Relaxed structures: PtS

In PtS, one Pt atom in 16 was replaced by Ta or Re. All runs used one cell of 32 atoms, in which the atoms and the lattice relaxed.

Ta substituting for Pt in PtS (P42/mmc), 1 in 16, spin-polarized, relaxed in r2SCAN:
{"group": "Fmm2", "cell": {"a": 12.282, "b": 13.977, "c": 14.035}, "sites": [["Pt", "4a", 0, 0, 0.1314], ["Pt", "4a", 0, 0, 0.3763], ["Pt", "4a", 0, 0, 0.6303], ["Pt", "8c", 0, 0.2481, 0.1245], ["Pt", "8c", 0, 0.2488, 0.8794], ["Pt", "16e", 0.2495, 0.1209, 0.5024], ["Pt", "16e", 0.2499, 0.1266, 0.7523], ["S", "16e", 0.1245, 0.1239, 0.8779], ["S", "16e", 0.1248, 0.1251, 0.3774], ["S", "16e", 0.1254, 0.1238, 0.1275], ["S", "16e", 0.1258, 0.1277, 0.6265], ["Ta", "4a", 0, 0, 0.8179]]}

Ta substituting for Pt in PtS (P42/mmc), 1 in 16, spin-polarized, relaxed in PBEsol (doubtful):
{"group": "Fmm2", "cell": {"a": 12.154, "b": 13.846, "c": 13.974}, "sites": [["Pt", "4a", 0, 0, 0.1355], ["Pt", "4a", 0, 0, 0.3743], ["Pt", "4a", 0, 0, 0.6272], ["Pt", "8c", 0, 0.2477, 0.125], ["Pt", "8c", 0, 0.2484, 0.8804], ["Pt", "16e", 0.2477, 0.1251, 0.7527], ["Pt", "16e", 0.2499, 0.118, 0.5019], ["S", "16e", 0.1221, 0.1213, 0.8786], ["S", "16e", 0.1253, 0.1281, 0.626], ["S", "16e", 0.1257, 0.125, 0.377], ["S", "16e", 0.1264, 0.1229, 0.1285], ["Ta", "4a", 0, 0, 0.813]]}

Re substituting for Pt in PtS (P42/mmc), 1 in 16, spin-polarized, relaxed in r2SCAN (doubtful: the cell's symmetry or starting geometry may have kept it from a lower structure):
{"group": "Fmm2", "cell": {"a": 12.268, "b": 14.044, "c": 13.92}, "sites": [["Pt", "4a", 0, 0, 0.1259], ["Pt", "4a", 0, 0, 0.372], ["Pt", "4a", 0, 0, 0.6364], ["Pt", "8c", 0, 0.2481, 0.379], ["Pt", "8c", 0, 0.2498, 0.1219], ["Pt", "16e", 0.2482, 0.13, 0.2501], ["Pt", "16e", 0.249, 0.1216, 0.4999], ["Re", "4a", 0, 0, 0.8502], ["S", "16e", 0.1244, 0.1249, 0.1239], ["S", "16e", 0.1244, 0.1244, 0.3752], ["S", "16e", 0.1248, 0.1273, 0.8743], ["S", "16e", 0.125, 0.1259, 0.6266]]}

Re substituting for Pt in PtS (P42/mmc), 1 in 16, spin-polarized, relaxed in PBEsol:
{"group": "Fmm2", "cell": {"a": 12.19, "b": 13.889, "c": 13.816}, "sites": [["Pt", "4a", 0, 0, 0.1324], ["Pt", "4a", 0, 0, 0.3667], ["Pt", "4a", 0, 0, 0.6399], ["Pt", "8c", 0, 0.2495, 0.3849], ["Pt", "8c", 0, 0.2496, 0.1162], ["Pt", "16e", 0.2487, 0.1351, 0.2506], ["Pt", "16e", 0.2493, 0.1155, 0.4998], ["Re", "4a", 0, 0, 0.8409], ["S", "16e", 0.1238, 0.1251, 0.8748], ["S", "16e", 0.1244, 0.1249, 0.3754], ["S", "16e", 0.1247, 0.1247, 0.1243], ["S", "16e", 0.1251, 0.1262, 0.6262]]}
